Crystal record: Pb2PtMoF12 (C2/m)

The starting structure is that of PbPtF6 (R-3m), with half of the Pt replaced by Mo in one ordered arrangement.

We optimised the atoms and lattice with plane-wave PBE in VASP, keeping the symmetry.

Computing times, on virtual CPUs of a shared server
Method | k-points | One run
PBE (VASP) | 5×5×3 | 3.3 min on 12 CPUs
One run is the wall time to compute the 16-atom cell from scratch, at fixed geometry with those k-points, plus any analysis of its bands, orbitals and charges, which differs between methods.

A machine-learned potential finds that this structure, once disturbed, distorts and gains at least 6 meV per atom. Spin-orbit coupling is left out of the properties listed below, though the crystal holds Pb and Pt. The spins were started parallel, and another order may lie lower.

Monoclinic, C2/m (No. 12), with a = 6.894 Å, b = 7.452 Å, c = 10.101 Å, β = 105.9°
F 4i (0.279, 0, 0.4678), 8j (0.098, 0.174, 0.1509), 8j (0.099, 0.183, 0.6388), 4i (0.715, 0, 0.0012)
Mo 2c (0, 0, 1/2)
Pt 2a (0, 0, 0)
Pb 4i (0.424, 0, 0.2648)

Mo has 6 F at 1.94 to 2.04 Å; Pt has 6 F at 1.97 Å; Pb has 6 F at 2.52 to 2.59 Å.

Property | PBE
Band gap (eV) | 0.24
Formation energy (eV/atom) | −2.097
Spin moment per atom (μB) | 0.13
Volume per atom (Å³) | 15.60

The PBE gap is so narrow that the bands may be crossed or inverted. Local-orbital PBE in the program SIESTA disagrees on the volume per atom, giving 14.26 Å³.